La2Pd3IrSi4 (P4mm)

This crystal was modelled from La2Pd3IrGe4 (P4mm) by replacing Ge by Si.

Method
We optimised the atoms and lattice with plane-wave PBE in VASP, keeping the symmetry. We then ran r2SCAN (VASP) on the result. For comparison we relaxed it with the machine-learned potential PET-MAD-S 1.6.

Computing times, on virtual CPUs of a shared server
Method | k-points | One run
PBE (VASP) | 7×7×3 | 3 min on 2 CPUs
r2SCAN (VASP) | 7×7×3 | 15 min on 1 CPU
PET-MAD-S 1.6 | n/a | under 1 s on 1 CPU
One run is the wall time to compute the 10-atom cell from scratch, at fixed geometry with those k-points, plus any analysis of its bands, orbitals and charges, which differs between methods.

The density of states is a broadened average over interpolated bands, and can be 20% or more from the value at the Fermi level itself.

Properties
Property | Method and value
Formation energy (eV/atom) | PBE gives −0.950, PET-MAD-S 1.6 gives −1.009
Volume per atom (Å³) | PBE gives 18.42, PET-MAD-S 1.6 gives 18.17
Bulk modulus (GPa) | PET-MAD-S 1.6 gives 116
Density of states at E_F (states/eV per atom) | PBE gives 0.56, r2SCAN gives 0.49

It has no band gap in PBE.

Stability
At 0 K, PET-MAD-S 1.6 finds no imaginary vibration in a supercell of 40 atoms.

Structure
The crystal is tetragonal (P4mm). Its primitive cell in POSCAR format:
La2Pd3IrSi4
1.0
4.3129 0 0
0 4.3129 0
0 0 9.9023
Si Pd La Ir
4 3 2 1
Direct
0.5 0.5 0.8661
0 0 0.1259
0.5 0 0.5035
0 0.5 0.5035
0 0 0.3775
0.5 0 0.9995
0 0.5 0.9995
0.5 0.5 0.259
0 0 0.7437
0.5 0.5 0.6216